Relaxed structures: Ti3Mn

In Ti3Mn, every Ti atom was replaced by V, Zr or Hf. Each began in the structure of Ti3Mn, and the atoms and the lattice relaxed within its symmetry.

Zr3Mn (Cmmm), held on the lattice of Ti3Mn, relaxed in PBE (VASP):
{"group": "Cmmm", "cell": {"a": 3.051, "b": 4.677, "c": 8.594}, "sites": [["Mn", "2c", 0, 0.5, 0.5], ["Zr", "2b", 0, 0.5, 0], ["Zr", "4k", 0, 0, 0.2821]]}
